Zr2Pd3NiAl2 (P3m1)

This crystal was built from Zr2Pd3AuAl2 (P3m1) by replacing Au by Ni.

r2SCAN: meta-GGA DFT, gave the structure
HSE06: hybrid DFT, relaxed for itself
PBEsol: plane-wave DFT, relaxed for itself

Computing times, on virtual CPUs of a shared AMD EPYC server
Method | k-points | One run
r2SCAN | 10×10×5 | 78 s on 1 CPU
PBEsol | 10×10×5 | 54 s on 1 CPU
r2SCAN+rVV10 | 10×10×5 | 52 s on 1 CPU
HSE06 | 8×8×4 | 76 s on 6 CPUs
HISS | 8×8×4 | 72 s on 6 CPUs
One run is the wall time to compute the 8-atom cell from scratch, at fixed geometry with those k-points, plus any analysis of its bands, orbitals and charges, which differs between methods.

The properties listed below are for a state with no moment on Ni. The resistivity is only the part that phonons cause in a perfect, ordered crystal, by the Boltzmann equation with harmonic phonons and no thermal expansion. In tests, half of 74 compounds measured 1.1 to 2 times r2SCAN's value, or 1.2 to 2.1 times PBEsol's, in part from their defects. A quarter measured more, carbides often several times as much, and a few about a third less than was computed. The mean over directions is the inverse of the mean conductivity, and is near a polycrystal's value. HSE06 tends to make a metal's bands too wide and its moments too large, so a GGA is often nearer to measurement.

Method | Formation energy (eV/atom) | Volume per atom (Å³) | Resistivity from phonons at 300 K (mean over directions), in μΩ cm | Bulk modulus (GPa)
r2SCAN | −0.794 | 16.46 | 28.6 | n/a
HSE06 | −0.890 | 16.38 | n/a | n/a
PBEsol | −0.784 | 16.16 | 26.0 | 161

It has no band gap in r2SCAN. It has none in HSE06 or HISS either.

At 0 K, r2SCAN finds no imaginary vibration in a supercell of 256 atoms.

{"space_group": "P3m1 (No. 156)", "abc_angstrom": [4.231, 4.231, 8.492], "angles": [90, 90, 120], "sites": [["Al", "1c", 0.6667, 0.3333, 0.2388], ["Al", "1c", 0.6667, 0.3333, 0.7548], ["Zr", "1a", 0, 0, 0.9829], ["Zr", "1b", 0.3333, 0.6667, 0.4996], ["Pd", "1a", 0, 0, 0.3268], ["Pd", "1a", 0, 0, 0.6594], ["Pd", "1b", 0.3333, 0.6667, 0.1498], ["Ni", "1b", 0.3333, 0.6667, 0.8239]]}